Relaxed structures: CdZn2O3

One point defect at a time was put into CdZn2O3: O vacancy (next to 3 Cd and 1 Zn); Zn vacancy (site 1 of 2). The perfect cell has 48 atoms. Its lattice was held, and the atoms relaxed.

CdZn2O3 (P63mc), relaxed in r2SCAN+D3(BJ)-ATM:
{"group": "P6_3mc", "cell": {"a": 3.314, "c": 16.489}, "sites": [["Cd", "2b", "1/3", "2/3", 0.996], ["O", "2b", "1/3", "2/3", 0.208], ["O", "2b", "1/3", "2/3", 0.5545], ["O", "2b", "1/3", "2/3", 0.8627], ["Zn", "2b", "1/3", "2/3", 0.3265], ["Zn", "2b", "1/3", "2/3", 0.672]]}

A neutral O vacancy (next to 3 Cd and 1 Zn) in CdZn2O3 (P63mc), 48-atom cell, relaxed in r2SCAN:
{"group": "P3m1", "cell": {"a": 6.647, "c": 16.516}, "sites": [["Cd", "1a", 0, 0, 0.0046], ["Cd", "1c", "2/3", "1/3", 0.5072], ["Cd", "3d", 0.1439, 0.2877, 0.497], ["Cd", "3d", 0.5006, 0.0011, 0.0031], ["O", "1a", 0, 0, 0.1406], ["O", "1a", 0, 0, 0.7914], ["O", "1c", "2/3", "1/3", 0.2947], ["O", "1c", "2/3", "1/3", 0.6391], ["O", "1c", "2/3", "1/3", 0.9443], ["O", "3d", 0.0001, 0.5, 0.1389], ["O", "3d", 0.0013, 0.5007, 0.791], ["O", "3d", 0.0082, 0.5041, 0.4504], ["O", "3d", 0.1659, 0.3317, 0.2953], ["O", "3d", 0.1662, 0.3325, 0.9459], ["O", "3d", 0.1664, 0.3328, 0.6338], ["Zn", "1a", 0, 0, 0.3224], ["Zn", "1a", 0, 0, 0.6715], ["Zn", "1c", "2/3", "1/3", 0.1752], ["Zn", "1c", "2/3", "1/3", 0.8249], ["Zn", "3d", 0.0052, 0.5026, 0.6706], ["Zn", "3d", 0.1666, 0.3333, 0.8268], ["Zn", "3d", 0.1678, 0.3356, 0.1744], ["Zn", "3d", 0.501, 0.002, 0.3332]]}

A neutral O vacancy (next to 3 Cd and 1 Zn) in CdZn2O3 (P63mc), 48-atom cell, relaxed in PBEsol:
{"group": "P3m1", "cell": {"a": 6.63, "c": 16.498}, "sites": [["Cd", "1a", 0, 0, 0.0047], ["Cd", "1c", "2/3", "1/3", 0.507], ["Cd", "3d", 0.1436, 0.2872, 0.4969], ["Cd", "3d", 0.5005, 0.0011, 0.0036], ["O", "1a", 0, 0, 0.1401], ["O", "1a", 0, 0, 0.7911], ["O", "1c", "2/3", "1/3", 0.2947], ["O", "1c", "2/3", "1/3", 0.6385], ["O", "1c", "2/3", "1/3", 0.9444], ["O", "3d", 0.0002, 0.5001, 0.1389], ["O", "3d", 0.0013, 0.5007, 0.7906], ["O", "3d", 0.0086, 0.5043, 0.4507], ["O", "3d", 0.1658, 0.3316, 0.2957], ["O", "3d", 0.1663, 0.3325, 0.6331], ["O", "3d", 0.1664, 0.3328, 0.9459], ["Zn", "1a", 0, 0, 0.3246], ["Zn", "1a", 0, 0, 0.6712], ["Zn", "1c", "2/3", "1/3", 0.175], ["Zn", "1c", "2/3", "1/3", 0.8251], ["Zn", "3d", 0.0051, 0.5026, 0.6701], ["Zn", "3d", 0.1667, 0.3334, 0.8269], ["Zn", "3d", 0.1675, 0.3349, 0.1746], ["Zn", "3d", 0.5011, 0.0022, 0.3333]]}

A neutral O vacancy (next to 3 Cd and 1 Zn) in CdZn2O3 (P63mc), 48-atom cell, relaxed in r2SCAN+D3(BJ)-ATM:
{"group": "P3m1", "cell": {"a": 6.628, "c": 16.489}, "sites": [["Cd", "1a", 0, 0, 0.0048], ["Cd", "1c", "2/3", "1/3", 0.5074], ["Cd", "3d", 0.1436, 0.2872, 0.4966], ["Cd", "3d", 0.5007, 0.0013, 0.0034], ["O", "1a", 0, 0, 0.1404], ["O", "1a", 0, 0, 0.7912], ["O", "1c", "2/3", "1/3", 0.2947], ["O", "1c", "2/3", "1/3", 0.6392], ["O", "1c", "2/3", "1/3", 0.944], ["O", "3d", 0.0002, 0.5001, 0.139], ["O", "3d", 0.0015, 0.5008, 0.7907], ["O", "3d", 0.0081, 0.504, 0.4503], ["O", "3d", 0.1656, 0.3313, 0.2956], ["O", "3d", 0.1663, 0.3326, 0.9458], ["O", "3d", 0.1663, 0.3327, 0.6332], ["Zn", "1a", 0, 0, 0.3248], ["Zn", "1a", 0, 0, 0.6713], ["Zn", "1c", "2/3", "1/3", 0.1753], ["Zn", "1c", "2/3", "1/3", 0.8246], ["Zn", "3d", 0.0055, 0.5027, 0.6704], ["Zn", "3d", 0.1667, 0.3333, 0.8268], ["Zn", "3d", 0.1675, 0.335, 0.1748], ["Zn", "3d", 0.501, 0.002, 0.333]]}

A neutral Zn vacancy (site 1 of 2) in CdZn2O3 (P63mc), 48-atom cell, spin-polarized, relaxed in r2SCAN:
{"group": "P3m1", "cell": {"a": 6.647, "c": 16.516}, "sites": [["Cd", "1a", 0, 0, 0.5028], ["Cd", "1b", "1/3", "2/3", 0.0044], ["Cd", "3d", 0.3307, 0.1654, 0.0056], ["Cd", "3d", 0.5003, 0.0006, 0.5034], ["O", "1a", 0, 0, 0.3017], ["O", "1a", 0, 0, 0.6362], ["O", "1a", 0, 0, 0.9452], ["O", "1b", "1/3", "2/3", 0.1384], ["O", "1b", "1/3", "2/3", 0.4461], ["O", "1b", "1/3", "2/3", 0.7918], ["O", "3d", 0.0006, 0.5003, 0.2928], ["O", "3d", 0.3333, 0.1667, 0.7918], ["O", "3d", 0.3342, 0.1671, 0.4446], ["O", "3d", 0.3669, 0.1834, 0.1349], ["O", "3d", 0.5, 0, 0.6367], ["O", "3d", 0.5004, 0.0009, 0.946], ["Zn", "1a", 0, 0, 0.8276], ["Zn", "1b", "1/3", "2/3", 0.3281], ["Zn", "1b", "1/3", "2/3", 0.6734], ["Zn", "3d", 0.0008, 0.5004, 0.1739], ["Zn", "3d", 0.3326, 0.1663, 0.3262], ["Zn", "3d", 0.3334, 0.1667, 0.6733], ["Zn", "3d", 0.5, 0, 0.8287]]}

A neutral Zn vacancy (site 1 of 2) in CdZn2O3 (P63mc), 48-atom cell, spin-polarized, relaxed in PBEsol:
{"group": "P3m1", "cell": {"a": 6.63, "c": 16.498}, "sites": [["Cd", "1a", 0, 0, 0.5008], ["Cd", "1b", "1/3", "2/3", 0.0052], ["Cd", "3d", 0.0002, 0.5001, 0.504], ["Cd", "3d", 0.3306, 0.1653, 0.0067], ["O", "1a", 0, 0, 0.3033], ["O", "1a", 0, 0, 0.6349], ["O", "1a", 0, 0, 0.9454], ["O", "1b", "1/3", "2/3", 0.1385], ["O", "1b", "1/3", "2/3", 0.4457], ["O", "1b", "1/3", "2/3", 0.7921], ["O", "3d", 0.0002, 0.5001, 0.6368], ["O", "3d", 0.0003, 0.5001, 0.2927], ["O", "3d", 0.3332, 0.1666, 0.7916], ["O", "3d", 0.337, 0.1685, 0.4451], ["O", "3d", 0.3639, 0.182, 0.1346], ["O", "3d", 0.5005, 0.001, 0.9461], ["Zn", "1a", 0, 0, 0.828], ["Zn", "1b", "1/3", "2/3", 0.3274], ["Zn", "1b", "1/3", "2/3", 0.6735], ["Zn", "3d", 0.3294, 0.1647, 0.3258], ["Zn", "3d", 0.3324, 0.1662, 0.6728], ["Zn", "3d", 0.5001, 0.0002, 0.829], ["Zn", "3d", 0.5008, 0.0016, 0.173]]}

A neutral Zn vacancy (site 1 of 2) in CdZn2O3 (P63mc), 48-atom cell, spin-polarized, relaxed in r2SCAN+D3(BJ)-ATM:
{"group": "P3m1", "cell": {"a": 6.628, "c": 16.489}, "sites": [["Cd", "1a", 0, 0, 0.5029], ["Cd", "1b", "1/3", "2/3", 0.0043], ["Cd", "3d", 0.3303, 0.1652, 0.0063], ["Cd", "3d", 0.5005, 0.001, 0.5034], ["O", "1a", 0, 0, 0.3007], ["O", "1a", 0, 0, 0.6362], ["O", "1a", 0, 0, 0.9452], ["O", "1b", "1/3", "2/3", 0.1382], ["O", "1b", "1/3", "2/3", 0.4462], ["O", "1b", "1/3", "2/3", 0.7919], ["O", "3d", 0.0009, 0.5004, 0.2928], ["O", "3d", 0.3333, 0.1667, 0.7917], ["O", "3d", 0.3339, 0.167, 0.4442], ["O", "3d", 0.3648, 0.1824, 0.1354], ["O", "3d", 0.5, 0, 0.6366], ["O", "3d", 0.5008, 0.0015, 0.946], ["Zn", "1a", 0, 0, 0.8277], ["Zn", "1b", "1/3", "2/3", 0.3282], ["Zn", "1b", "1/3", "2/3", 0.6734], ["Zn", "3d", 0.0009, 0.5005, 0.1738], ["Zn", "3d", 0.3324, 0.1662, 0.3257], ["Zn", "3d", 0.3334, 0.1667, 0.6733], ["Zn", "3d", 0.5001, 0.0002, 0.8289]]}
